Relaxed structures: ZnSn3O4

A uniaxial stress strained ZnSn3O4 along [001]. Positive strain is tensile. Indices refer to the conventional cell of the ordered crystal (I4mm). The atoms and the rest of the lattice relaxed, so that the only stress is the imposed one.

ZnSn3O4 (I4mm), relaxed in PBE+U+D3(BJ)-ATM (our DFT code):
{"group": "I4mm", "cell": {"a": 5.443, "c": 9.31}, "sites": [["O", "8c", 0.2475, 0.2475, 0.757], ["Sn", "2a", 0, 0, 0.883], ["Sn", "4b", 0, 0.5, 0.1356], ["Zn", "2a", 0, 0, 0.318]]}

ZnSn3O4 (I4mm), -2% uniaxial strain along [001], relaxed in PBE+D3(BJ) (VASP):
{"group": "I4mm", "cell": {"a": 5.449, "c": 9.029}, "sites": [["O", "8c", 0.2476, 0.2476, 0.7575], ["Sn", "2a", 0, 0, 0.8866], ["Sn", "4b", 0, 0.5, 0.1321], ["Zn", "2a", 0, 0, 0.3191]]}

ZnSn3O4 (I4mm), -2% uniaxial strain along [001], relaxed in PBE+U+D3(BJ)-ATM (our DFT code):
{"group": "I4mm", "cell": {"a": 5.45, "c": 9.123}, "sites": [["O", "8c", 0.2475, 0.2475, 0.7571], ["Sn", "2a", 0, 0, 0.8849], ["Sn", "4b", 0, 0.5, 0.1337], ["Zn", "2a", 0, 0, 0.319]]}

ZnSn3O4 (I4mm), -2% uniaxial strain along [001], relaxed in r2SCAN+D3(BJ) (our DFT code):
{"group": "I4mm", "cell": {"a": 5.372, "c": 9.1}, "sites": [["O", "8c", 0.2475, 0.2475, 0.757], ["Sn", "2a", 0, 0, 0.8838], ["Sn", "4b", 0, 0.5, 0.1347], ["Zn", "2a", 0, 0, 0.3186]]}

ZnSn3O4 (I4mm), -1% uniaxial strain along [001], relaxed in PBE+D3(BJ) (VASP):
{"group": "I4mm", "cell": {"a": 5.445, "c": 9.121}, "sites": [["O", "8c", 0.2476, 0.2476, 0.7574], ["Sn", "2a", 0, 0, 0.8856], ["Sn", "4b", 0, 0.5, 0.133], ["Zn", "2a", 0, 0, 0.3187]]}

ZnSn3O4 (I4mm), -1% uniaxial strain along [001], relaxed in PBE+U+D3(BJ)-ATM (our DFT code):
{"group": "I4mm", "cell": {"a": 5.446, "c": 9.216}, "sites": [["O", "8c", 0.2475, 0.2475, 0.757], ["Sn", "2a", 0, 0, 0.884], ["Sn", "4b", 0, 0.5, 0.1347], ["Zn", "2a", 0, 0, 0.3185]]}

ZnSn3O4 (I4mm), -1% uniaxial strain along [001], relaxed in r2SCAN+D3(BJ) (our DFT code):
{"group": "I4mm", "cell": {"a": 5.369, "c": 9.193}, "sites": [["O", "8c", 0.2475, 0.2475, 0.757], ["Sn", "2a", 0, 0, 0.8829], ["Sn", "4b", 0, 0.5, 0.1356], ["Zn", "2a", 0, 0, 0.318]]}

ZnSn3O4 (I4mm), +1% uniaxial strain along [001], relaxed in PBE+D3(BJ) (VASP):
{"group": "I4mm", "cell": {"a": 5.439, "c": 9.305}, "sites": [["O", "8c", 0.2477, 0.2477, 0.7572], ["Sn", "2a", 0, 0, 0.8838], ["Sn", "4b", 0, 0.5, 0.1348], ["Zn", "2a", 0, 0, 0.3176]]}

ZnSn3O4 (I4mm), +1% uniaxial strain along [001], relaxed in PBE+U+D3(BJ)-ATM (our DFT code):
{"group": "I4mm", "cell": {"a": 5.441, "c": 9.402}, "sites": [["O", "8c", 0.2476, 0.2476, 0.7569], ["Sn", "2a", 0, 0, 0.8821], ["Sn", "4b", 0, 0.5, 0.1365], ["Zn", "2a", 0, 0, 0.3174]]}

ZnSn3O4 (I4mm), +1% uniaxial strain along [001], relaxed in r2SCAN+D3(BJ) (our DFT code):
{"group": "I4mm", "cell": {"a": 5.365, "c": 9.379}, "sites": [["O", "8c", 0.2476, 0.2476, 0.7568], ["Sn", "2a", 0, 0, 0.881], ["Sn", "4b", 0, 0.5, 0.1375], ["Zn", "2a", 0, 0, 0.3168]]}

ZnSn3O4 (I4mm), +2% uniaxial strain along [001], relaxed in PBE+D3(BJ) (VASP):
{"group": "I4mm", "cell": {"a": 5.436, "c": 9.397}, "sites": [["O", "8c", 0.2477, 0.2477, 0.7572], ["Sn", "2a", 0, 0, 0.8828], ["Sn", "4b", 0, 0.5, 0.1358], ["Zn", "2a", 0, 0, 0.317]]}

ZnSn3O4 (I4mm), +2% uniaxial strain along [001], relaxed in PBE+U+D3(BJ)-ATM (our DFT code):
{"group": "I4mm", "cell": {"a": 5.439, "c": 9.495}, "sites": [["O", "8c", 0.2476, 0.2476, 0.7568], ["Sn", "2a", 0, 0, 0.8811], ["Sn", "4b", 0, 0.5, 0.1374], ["Zn", "2a", 0, 0, 0.3168]]}

ZnSn3O4 (I4mm), +2% uniaxial strain along [001], relaxed in r2SCAN+D3(BJ) (our DFT code):
{"group": "I4mm", "cell": {"a": 5.364, "c": 9.472}, "sites": [["O", "8c", 0.2476, 0.2476, 0.7568], ["Sn", "2a", 0, 0, 0.88], ["Sn", "4b", 0, 0.5, 0.1384], ["Zn", "2a", 0, 0, 0.3161]]}

ZnSn3O4 (I4mm), +2% uniaxial strain along [001], other dimensions held, relaxed in PBE+D3(BJ) (VASP):
{"group": "I4mm", "cell": {"a": 5.442, "c": 9.397}, "sites": [["O", "8c", 0.2477, 0.2477, 0.7572], ["Sn", "2a", 0, 0, 0.8827], ["Sn", "4b", 0, 0.5, 0.1359], ["Zn", "2a", 0, 0, 0.3167]]}

ZnSn3O4 (I4mm), +2% uniaxial strain along [001], other dimensions held, relaxed in PBE+U+D3(BJ)-ATM (our DFT code):
{"group": "I4mm", "cell": {"a": 5.443, "c": 9.495}, "sites": [["O", "8c", 0.2476, 0.2476, 0.7568], ["Sn", "2a", 0, 0, 0.8811], ["Sn", "4b", 0, 0.5, 0.1375], ["Zn", "2a", 0, 0, 0.3165]]}

ZnSn3O4 (I4mm), +2% uniaxial strain along [001], other dimensions held, relaxed in r2SCAN+D3(BJ) (our DFT code):
{"group": "I4mm", "cell": {"a": 5.367, "c": 9.472}, "sites": [["O", "8c", 0.2476, 0.2476, 0.7568], ["Sn", "2a", 0, 0, 0.8799], ["Sn", "4b", 0, 0.5, 0.1385], ["Zn", "2a", 0, 0, 0.3159]]}
